Relaxed structures: WSeTe

One point defect at a time was put into a sheet of WSeTe: Se vacancy; Te vacancy; W-on-Te antisite. The perfect cell has 36 atoms. Its lattice was held, and the atoms relaxed.

A neutral Se vacancy in a sheet of WSeTe, 36-atom cell, relaxed in r2SCAN:
35
Lattice="0 11.8966 0 -10.3028 -5.9483 0 0 0 16.5326" pbc="T T F"
Te 0 1.983 6.344
Te -8.612 -0.994 6.551
Te -5.154 -0.993 6.562
Te -1.728 -0.967 6.551
Te -6.869 1.983 6.576
Te -3.418 1.961 6.551
Te -8.575 4.981 6.551
Te -5.149 4.955 6.562
Te -1.69 4.954 6.551
Te -6.884 7.909 6.551
Te -3.434 7.931 6.576
Te 0 7.934 6.562
W -8.726 -4.876 8.325
W -1.577 1.072 8.325
W 0 3.803 8.325
W -6.894 -1.997 8.391
W -3.444 -1.971 8.416
W -8.601 0.994 8.416
W -5.146 0.977 8.416
W -6.859 3.978 8.416
W -3.409 3.951 8.391
W -5.157 6.925 8.416
W -1.702 6.942 8.416
W 0 9.943 8.391
Se -6.977 -3.977 9.971
Se -8.65 -1.08 9.971
Se -5.176 -1.006 10.021
Se -1.673 -0.892 9.971
Se -6.869 1.983 10.025
Se -3.326 1.971 9.971
Se -5.126 4.943 10.021
Se -1.653 4.869 9.971
Se -8.63 5.057 9.971
Se -3.434 7.931 10.025
Se 0 7.96 10.021

A neutral W-on-Te antisite in a sheet of WSeTe, 36-atom cell, spin-polarized, relaxed in r2SCAN:
36
Lattice="0 11.8966 0 -10.3028 -5.9483 0 0 0 16.5326" pbc="T T F"
Te -6.928 -3.956 6.498
Te -8.607 -1.048 6.498
Te -5.14 -0.985 6.542
Te -1.679 -0.945 6.498
Te -6.869 1.983 6.471
Te -3.375 1.993 6.498
Te -1.696 4.901 6.498
Te -8.624 5.003 6.498
Te -5.163 4.964 6.542
Te -3.434 7.931 6.471
Te 0 7.917 6.542
W 0 1.983 7.054
W -8.534 0.954 8.35
W -5.145 1.054 8.35
W -6.926 3.94 8.35
W -1.768 6.903 8.35
W -5.158 7.003 8.35
W -3.377 9.888 8.35
W -6.889 -1.994 8.372
W -3.414 3.954 8.372
W 0 9.937 8.372
W -1.834 0.924 8.46
W 0 4.101 8.46
W -8.469 6.872 8.46
Se -5.123 -0.975 9.912
Se -5.18 4.973 9.912
Se 0 7.898 9.912
Se -6.813 -3.928 10.042
Se -8.525 -0.962 10.042
Se -6.869 1.983 9.969
Se -3.49 2.02 10.042
Se 0 1.983 9.981
Se -8.59 4.89 10.042
Se -1.777 4.987 10.042
Se -3.434 7.931 9.969
Se -1.713 10.838 10.042

A neutral W-on-Te antisite in a sheet of WSeTe, 36-atom cell, spin-polarized, relaxed in PBEsol:
36
Lattice="0 11.7113 0 -10.1423 -5.8556 0 0 0 16.5326" pbc="T T F"
Te -6.837 -3.891 6.514
Te -8.478 -1.048 6.514
Te -5.058 -0.968 6.487
Te -1.641 -0.917 6.514
Te -6.762 1.952 6.484
Te -3.306 1.965 6.514
Te -1.664 4.808 6.514
Te -8.501 4.938 6.514
Te -5.085 4.887 6.487
Te -3.381 7.808 6.484
Te 0 7.792 6.487
W 0 1.952 6.785
W -6.731 -1.934 8.382
W -8.45 0.958 8.357
W -5.057 0.986 8.357
W -6.778 3.911 8.357
W -3.411 3.921 8.382
W -5.086 6.842 8.357
W -1.692 6.814 8.357
W 0 9.725 8.382
W -3.365 9.767 8.357
W -8.509 -4.847 8.451
W -1.634 1.009 8.451
W 0 3.838 8.451
Se -6.731 -3.872 10.018
Se -8.409 -0.965 10.018
Se -5.035 -0.955 9.98
Se -6.762 1.952 9.965
Se -3.411 1.984 10.018
Se -8.464 4.837 10.018
Se -5.107 4.9 9.98
Se -1.733 4.89 10.018
Se -3.381 7.808 9.965
Se 0 7.766 9.98
Se -1.678 10.693 10.018
Se 0 1.952 10.188
